Crystal record: Zr2InC (R3m)

Zr2InC was built from Nb2InC (R3m) by replacing Nb by Zr.

r2SCAN: meta-GGA DFT, gave the structure
HSE06: hybrid DFT, relaxed for itself

Computing times, on virtual CPUs of a shared Intel Xeon server
Method | k-points | One run
r2SCAN | 14×14×14 | 3.5 min on 1 CPU
r2SCAN+SOC | 14×14×14 | 3.9 min on 2 CPUs
HSE06 | 11×11×11 | 2.1 min on 8 CPUs
One run is the wall time to compute the 4-atom cell from scratch, at fixed geometry with those k-points, plus any analysis of its bands, orbitals and charges, which differs between methods.

The formation energy's elemental references include diamond-cubic C. The plasma energy is the unscreened one, from the bands' slopes on the Fermi surface, which was sampled on a fine grid of its own, and not on the k-mesh. It is not the plasmon's energy, which is shifted by transitions between bands. Among metals that have been measured, Drude fits to optical data mostly come within 10% of such values for simple and noble metals. They are up to about 40% lower for transition metals and their compounds, and lower still for strongly correlated ones. The mean over directions is a root mean square, and can be far from the value in any one direction: here the values in the basal plane and along c differ by a factor of up to 3.0. The resistivity is only the part that phonons cause in a perfect, ordered crystal, by the Boltzmann equation with harmonic phonons and no thermal expansion. In tests, half of 74 compounds measured 1.1 to 2 times r2SCAN's value, or 1.2 to 2.1 times PBEsol's, in part from their defects. A quarter measured more, carbides often several times as much, and a few about a third less than was computed. The mean over directions is the inverse of the mean conductivity, and is near a polycrystal's value. HSE06 tends to make a metal's bands too wide and its moments too large, so a GGA is often nearer to measurement.

Formation energy (eV/atom): r2SCAN gives −0.842, HSE06 gives −0.840
Volume per atom (Å³): r2SCAN gives 18.41, HSE06 gives 18.24
Resistivity from phonons at 300 K (mean over directions), in μΩ cm: r2SCAN gives 15.4
Drude plasma energy (mean over directions), in eV: r2SCAN gives 3.75

It has no band gap in r2SCAN, and the states at the Fermi level are mainly Zr d. It has none in HSE06 either.

A sample of this composition has been made, with a cell that fits P63/mmc (quoted by Manoun et al., 2009).

At 0 K, r2SCAN finds no imaginary vibration in a supercell of 500 atoms.

The crystal is trigonal (R3m). Its primitive cell in extended XYZ format, in Å:
4
Lattice="-3.3527 0 0 1.6763 -2.9035 0 1.6763 0.9678 7.5647" pbc="T T T"
C -1.676 -0.968 1.234
Zr 0 0 0.018
Zr 0 -1.936 2.503
In 1.676 -0.968 5.041